Computed properties of ScBSb2 (P3m1)

This crystal was built from AlBN2 (P3m1; itself made from AlN by substitution) by replacing Al by Sc, then replacing N by Sb.

VASP relaxed the cell in PBEsol, with PBE PAW potentials (B, Sc_sv, Sb), a 520 eV cutoff, Gaussian smearing of 0.1 eV. A copy was also relaxed with the machine-learned potential MACE-MPA-0 and r2SCAN (VASP).

Computing times, on virtual CPUs of a shared server
Method | k-points | One run
PBEsol (VASP) | 12×12×6 | 81 s on 1 CPU
r2SCAN (VASP) | 12×12×6 | 2.7 min on 2 CPUs
HSE06 (VASP) | 7×7×4 | 5.1 min on 16 CPUs
MACE-MPA-0 | n/a | under 1 s on 1 CPU
One run is the wall time to compute the 4-atom cell from scratch, at fixed geometry with those k-points, plus any analysis of its bands, orbitals and charges, which differs between methods.

The cell's proportions changed by 40% as it relaxed. A machine-learned potential finds that this structure, once disturbed, distorts and gains at least 87 meV per atom. The density of states is a broadened average over interpolated bands, and can be 20% or more from the value at the Fermi level itself.

data_ScBSb2
_symmetry_space_group_name_H-M 'P3m1'
_symmetry_Int_Tables_number 156
_cell_length_a 3.564
_cell_length_b 3.564
_cell_length_c 8.179
_cell_angle_alpha 90
_cell_angle_beta 90
_cell_angle_gamma 120
loop_
_atom_site_label
_atom_site_fract_x
_atom_site_fract_y
_atom_site_fract_z
B1 0.3333 0.6667 0.9833
Sb1 0.6667 0.3333 0.0917
Sb2 0.3333 0.6667 0.7132
Sc1 0.6667 0.3333 0.4518

At 0 K, local-orbital LDA in the program CP2K finds it unstable, with imaginary vibration at the zone centre (down to 28i cm⁻¹). In PBEsol it is unstable against its elements.

Property | PBEsol | MACE-MPA-0 | r2SCAN
Formation energy (eV/atom) | 0.184 | 0.099 | n/a
Volume per atom (Å³) | 22.49 | 23.52 | 23.13
Density of states at E_F (states/eV per atom) | 0.85 | n/a | 0.70
Highest phonon at Γ (cm⁻¹) | n/a | 445 | n/a

It has no band gap in PBEsol. Local-orbital LDA in the program CP2K disagrees on the highest TO phonon at Γ, giving 571 cm⁻¹.